Relaxed structures: Y2TaNbSi2

One point defect at a time was put into Y2TaNbSi2: Y interstitial; Ta interstitial. The perfect cell has 24 atoms. Its lattice was held, and the atoms relaxed.

A neutral Y interstitial in Y2TaNbSi2 (P-4m2), 24-atom cell, relaxed in r2SCAN:
{"group": "I-4m2", "cell": {"a": 8.024, "c": 15.473}, "sites": [["Nb", "2a", 0, 0, 0], ["Nb", "2b", 0, 0, 0.5], ["Nb", "4f", 0, 0.5, 0.008], ["Si", "8i", 0, 0.2469, 0.1205], ["Si", "8i", 0, 0.2654, 0.6138], ["Ta", "8g", 0.2461, 0.2461, 0], ["Y", "2c", 0, 0.5, 0.25], ["Y", "8i", 0, 0.2106, 0.333], ["Y", "8i", 0, 0.2474, 0.8221]]}

A neutral Y interstitial in Y2TaNbSi2 (P-4m2), 24-atom cell, relaxed in PBEsol:
{"group": "I-4m2", "cell": {"a": 7.928, "c": 15.381}, "sites": [["Nb", "2a", 0, 0, 0], ["Nb", "2b", 0, 0, 0.5], ["Nb", "4f", 0, 0.5, 0.0083], ["Si", "8i", 0, 0.246, 0.1216], ["Si", "8i", 0, 0.2667, 0.6144], ["Ta", "8g", 0.2457, 0.2457, 0], ["Y", "2c", 0, 0.5, 0.25], ["Y", "8i", 0, 0.2109, 0.3328], ["Y", "8i", 0, 0.2481, 0.821]]}

A neutral Ta interstitial in Y2TaNbSi2 (P-4m2), 24-atom cell, relaxed in r2SCAN:
25
Lattice="0 8.0238 0 -8.0238 0 0 4.0119 4.0119 7.7367" pbc="T T T"
Nb -2.006 1.916 0.011
Ta -8.002 3.966 0.034
Ta -4.034 3.966 0.034
Nb -6.018 5.928 0.009
Ta -8.008 7.908 0.006
Ta -4.028 7.908 0.006
Nb -6.018 1.959 0.129
Si -2.006 4.098 1.833
Si -2.006 7.84 1.807
Si -6.018 7.917 1.768
Si -6.018 3.935 1.949
Y -3.713 2.006 2.604
Y -0.298 2.006 2.604
Y -4.095 6.043 2.849
Y 0.083 6.043 2.849
Y 2.006 9.644 3.983
Y -2.006 3.941 5
Y -2.006 7.972 5.019
Y 2.006 4.206 5.116
Ta 2.006 7.528 5.66
Si -3.987 9.929 5.891
Si -0.025 9.929 5.891
Si -3.912 5.945 5.97
Si -0.1 5.945 5.97
Nb 2.006 9.959 7.645

A neutral Ta interstitial in Y2TaNbSi2 (P-4m2), 24-atom cell, relaxed in PBEsol:
25
Lattice="0 7.9284 0 -7.9284 0 0 3.9642 3.9642 7.6904" pbc="T T T"
Nb -1.982 1.886 0.018
Ta -7.901 3.919 0.037
Ta -3.992 3.919 0.037
Nb -5.946 5.859 0.008
Ta -7.91 7.812 0.006
Ta -3.983 7.812 0.006
Nb -5.946 1.932 0.131
Si -1.982 4.07 1.836
Si -1.982 7.733 1.808
Si -5.946 7.815 1.778
Si -5.946 3.89 1.953
Y -3.663 1.982 2.591
Y -0.301 1.982 2.591
Y -4.044 5.968 2.849
Y 0.08 5.968 2.849
Y 1.982 9.539 3.942
Y -1.982 3.896 4.96
Y -1.982 7.871 4.976
Y 1.982 4.152 5.079
Ta 1.982 7.458 5.614
Si -3.939 9.808 5.838
Si -0.025 9.808 5.838
Si -3.862 5.876 5.924
Si -0.102 5.876 5.924
Nb 1.982 9.844 7.596
